Relaxed structures: Au4Cu4Ge

Films of Au4Cu4Ge with (001) faces were cut to different thicknesses. Each has the bulk's composition, and bare surfaces. Indices refer to the conventional cell of the ordered crystal (I4/mmm). The in-plane lattice was held at the bulk's, and all atoms relaxed.

The (001) surface of Au4Cu4Ge (I4/mmm), 3.8 Å film, relaxed in r2SCAN:
18
Lattice="8.4359 0 0 0 8.4359 0 0 0 14.8866" pbc="T T F"
Au 1.44 1.44 6.432
Au 6.996 1.44 6.432
Au 1.44 6.996 6.432
Au 6.996 6.996 6.432
Cu 4.218 1.376 6.704
Cu 1.376 4.218 6.704
Ge 4.218 4.218 6.671
Cu 7.06 4.218 6.704
Cu 4.218 7.06 6.704
Ge 0 0 8.215
Cu 2.842 0 8.183
Cu 5.594 0 8.183
Cu 0 2.842 8.183
Cu 0 5.594 8.183
Au 2.778 2.778 8.455
Au 5.658 2.778 8.455
Au 2.778 5.658 8.455
Au 5.658 5.658 8.455

The (001) surface of Au4Cu4Ge (I4/mmm), 3.8 Å film, relaxed in PBEsol:
18
Lattice="8.3584 0 0 0 8.3584 0 0 0 14.8866" pbc="T T F"
Au 1.425 1.425 6.441
Au 6.933 1.425 6.441
Au 1.425 6.933 6.441
Au 6.933 6.933 6.441
Cu 4.179 1.358 6.686
Cu 1.358 4.179 6.686
Ge 4.179 4.179 6.653
Cu 7 4.179 6.686
Cu 4.179 7 6.686
Ge 0 0 8.233
Cu 2.821 0 8.201
Cu 5.537 0 8.201
Cu 0 2.821 8.201
Cu 0 5.537 8.201
Au 2.754 2.754 8.446
Au 5.604 2.754 8.446
Au 2.754 5.604 8.446
Au 5.604 5.604 8.446

The (001) surface of Au4Cu4Ge (I4/mmm), 5.7 Å film, relaxed in r2SCAN:
27
Lattice="8.4359 0 0 0 8.4359 0 0 0 16.7731" pbc="T T F"
Au 1.408 1.408 6.469
Au 7.028 1.408 6.469
Au 1.408 7.028 6.469
Au 7.028 7.028 6.469
Ge 4.218 4.218 6.56
Cu 4.218 1.257 6.741
Cu 1.257 4.218 6.741
Cu 7.179 4.218 6.741
Cu 4.218 7.179 6.741
Ge 0 0 8.387
Cu 2.843 0 8.387
Cu 5.593 0 8.387
Cu 0 2.843 8.387
Au 2.79 2.79 8.387
Au 5.646 2.79 8.387
Cu 0 5.593 8.387
Au 2.79 5.646 8.387
Au 5.646 5.646 8.387
Cu 4.218 1.257 10.033
Cu 1.257 4.218 10.033
Cu 7.179 4.218 10.033
Cu 4.218 7.179 10.033
Ge 4.218 4.218 10.213
Au 1.408 1.408 10.304
Au 7.028 1.408 10.304
Au 1.408 7.028 10.304
Au 7.028 7.028 10.304

The (001) surface of Au4Cu4Ge (I4/mmm), 5.7 Å film, relaxed in PBEsol:
27
Lattice="8.3584 0 0 0 8.3584 0 0 0 16.7731" pbc="T T F"
Au 1.395 1.395 6.474
Au 6.963 1.395 6.474
Ge 4.179 4.179 6.546
Au 1.395 6.963 6.474
Au 6.963 6.963 6.474
Cu 4.179 1.255 6.733
Cu 1.255 4.179 6.733
Cu 7.103 4.179 6.733
Cu 4.179 7.103 6.733
Ge 0 0 8.387
Cu 2.814 0 8.387
Cu 5.544 0 8.387
Cu 0 2.814 8.387
Au 2.763 2.763 8.387
Au 5.596 2.763 8.387
Cu 0 5.544 8.387
Au 2.763 5.596 8.387
Au 5.596 5.596 8.387
Cu 4.179 1.255 10.04
Cu 1.255 4.179 10.04
Cu 7.103 4.179 10.04
Cu 4.179 7.103 10.04
Ge 4.179 4.179 10.227
Au 1.395 1.395 10.299
Au 6.963 1.395 10.299
Au 1.395 6.963 10.299
Au 6.963 6.963 10.299

The (001) surface of Au4Cu4Ge (I4/mmm), 7.5 Å film, relaxed in r2SCAN:
36
Lattice="8.4359 0 0 0 8.4359 0 0 0 18.6597" pbc="T T F"
Ge 4.218 4.218 6.414
Au 1.417 1.417 6.464
Au 7.019 1.417 6.464
Au 1.417 7.019 6.464
Au 7.019 7.019 6.464
Cu 4.218 1.268 6.695
Cu 1.268 4.218 6.695
Cu 7.168 4.218 6.695
Cu 4.218 7.168 6.695
Ge 0 0 8.393
Cu 2.915 0 8.413
Cu 5.52 0 8.413
Au 2.802 2.802 8.364
Au 5.634 2.802 8.364
Cu 0 2.915 8.413
Cu 0 5.52 8.413
Au 2.802 5.634 8.364
Au 5.634 5.634 8.364
Cu 4.218 1.302 10.247
Cu 1.302 4.218 10.247
Cu 7.133 4.218 10.247
Cu 4.218 7.133 10.247
Au 1.416 1.416 10.296
Au 7.02 1.416 10.296
Ge 4.218 4.218 10.267
Au 1.416 7.02 10.296
Au 7.02 7.02 10.296
Cu 2.95 0 11.965
Cu 5.486 0 11.965
Cu 0 2.95 11.965
Cu 0 5.486 11.965
Ge 0 0 12.246
Au 2.801 2.801 12.196
Au 5.635 2.801 12.196
Au 2.801 5.635 12.196
Au 5.635 5.635 12.196

The (001) surface of Au4Cu4Ge (I4/mmm), 7.5 Å film, relaxed in PBEsol:
36
Lattice="8.3584 0 0 0 8.3584 0 0 0 18.6597" pbc="T T F"
Ge 4.179 4.179 6.407
Au 1.406 1.406 6.479
Au 6.952 1.406 6.479
Au 1.406 6.952 6.479
Au 6.952 6.952 6.479
Cu 4.179 1.264 6.695
Cu 1.264 4.179 6.695
Cu 7.094 4.179 6.695
Cu 4.179 7.094 6.695
Ge 0 0 8.368
Cu 2.881 0 8.415
Cu 5.477 0 8.415
Au 2.779 2.779 8.374
Au 5.579 2.779 8.374
Cu 0 2.881 8.415
Cu 0 5.477 8.415
Au 2.779 5.579 8.374
Au 5.579 5.579 8.374
Cu 4.179 1.298 10.244
Cu 1.298 4.179 10.244
Cu 7.06 4.179 10.244
Cu 4.179 7.06 10.244
Au 1.4 1.4 10.285
Au 6.958 1.4 10.285
Ge 4.179 4.179 10.291
Au 1.4 6.958 10.285
Au 6.958 6.958 10.285
Cu 2.915 0 11.965
Cu 5.443 0 11.965
Cu 0 2.915 11.965
Cu 0 5.443 11.965
Au 2.773 2.773 12.181
Au 5.585 2.773 12.181
Au 2.773 5.585 12.181
Au 5.585 5.585 12.181
Ge 0 0 12.252
